Crystal record: Tb3Ni5Ga (Imma)

The starting structure is that of La3Pd5Si (Imma), with La replaced by Tb, Pd replaced by Ni, and Si replaced by Ga.

VASP relaxed the atoms and the lattice in PBE, with PBE PAW potentials (Ni_pv, Ga_d, Tb_3), a 520 eV cutoff, Gaussian smearing of 0.1 eV and 5×5×5 k-points along the computed cell's own vectors. The spins are collinear and spin–orbit coupling is left out, so no moment has an orbital part. An atom's moment is the part within a sphere round it, so the atoms' moments needn't add up to the cell's.

Computing times, on virtual CPUs of a shared Intel Xeon server
Method | k-points | Work | Runs | Total CPU time
PBE (VASP) | 5×5×5 | 1 cell of 18 atoms, relaxed | 5 | 6.6 h
A total includes any relaxation, mostly from another method's geometry, and further runs for band edges, spin states, other properties or references, whose cells and meshes can differ.

The 4f electrons of Tb are frozen in the core, as in Tb³⁺, so no computed moment includes theirs. By Hund's rules the free ion has 9 μB, from spin and orbit together, and a crystal's field can lower that. The PBE formation energy is against the pure elements, each relaxed by the same method, and has no fitted corrections. In a test on known compounds, such values lay typically 0.05 eV per atom from measured enthalpies, and over 0.18 in one case of ten. It doesn't show whether the crystal is stable against other compounds.

The crystal is orthorhombic (Imma). Its 18-atom cell in POSCAR format:
Tb3Ni5Ga
1.0
-3.4455 6.1468 3.5854
3.4455 -6.1468 3.5854
3.4455 6.1468 -3.5854
Ni Ga Tb
10 2 6
Direct
0.8313 0.636 0.6085
0.5275 0.636 0.3047
0.4725 0.7772 0.1085
0.8313 0.2228 0.1953
0.1687 0.364 0.3915
0.4725 0.364 0.6953
0.5275 0.2228 0.8915
0.1687 0.7772 0.8047
0 0.5 0
0 0 0.5
0.228 0.478 0.75
0.772 0.522 0.25
0.8262 0.7743 0.0518
0.2225 0.7743 0.4482
0.1738 0.2257 0.9482
0.3701 0.1201 0.25
0.7775 0.2257 0.5518
0.6299 0.8799 0.75

Spin moments in μB, without the 4f electrons of Tb, in the same order of atoms:
PBE: 0.00 0.00 0.00 0.00 0.00 0.00 0.00 0.00 0.00 0.00 0.00 0.00 0.00 0.00 0.00 0.00 0.00 0.00

Net spin moment of the 18-atom cell, without the 4f electrons of Tb: PBE gives 0.00 μB
Formation energy: PBE gives −0.431 eV/atom
Volume: PBE gives 16.87 Å³ per atom

In PBE the state given has no atom with a moment of 0.1 μB or more, and no gap or one of under 0.1 eV. Its spins started with sizes of 1.5 μB on Ni. The crystal was first relaxed from a start with parallel spins, and two other patterns of signs were then tried at that geometry. Both ended with much the same moments as the first. An order that wasn't tried may lie lower. The relaxation kept the symmetry of the atoms and their starting spins. Any distortions of under 0.02 Å were then averaged out.